Relaxed structures: Zr4CN

One point defect at a time was put into Zr4CN: C vacancy; N-on-C antisite. The perfect cell has 24 atoms. Its lattice was held, and the atoms relaxed.

A neutral C vacancy in Zr4CN (Cmmm), 24-atom cell, relaxed in PBEsol (VASP):
{"group": "C2/m", "cell": {"a": 10.818, "b": 13.291, "c": 7.637, "beta": 134.91}, "sites": [["C", "2a", 0, 0, 0], ["C", "4g", 0, 0.2486, 0], ["N", "4h", 0, 0.1255, 0.5], ["N", "4h", 0, 0.3774, 0.5], ["Zr", "4i", 0.0003, 0.5, 0.2982], ["Zr", "4i", 0.0003, 0, 0.2995], ["Zr", "8j", 0.001, 0.2518, 0.2989], ["Zr", "8j", 0.2049, 0.1254, 0.2044], ["Zr", "8j", 0.2086, 0.3719, 0.208]]}

A neutral N-on-C antisite in Zr4CN (Cmmm), 24-atom cell, relaxed in PBEsol (VASP):
{"group": "Immm", "cell": {"a": 7.637, "b": 7.661, "c": 13.291}, "sites": [["C", "2b", 0, 0.5, 0.5], ["C", "4j", 0, 0.5, 0.249], ["N", "2d", 0, 0.5, 0], ["N", "4i", 0, 0, 0.1258], ["N", "4i", 0, 0, 0.3764], ["Zr", "4e", 0.2016, 0, 0], ["Zr", "4f", 0.2036, 0, 0.5], ["Zr", "8l", 0, 0.2953, 0.3747], ["Zr", "8l", 0, 0.2958, 0.123], ["Zr", "8m", 0.2019, 0, 0.2507]]}
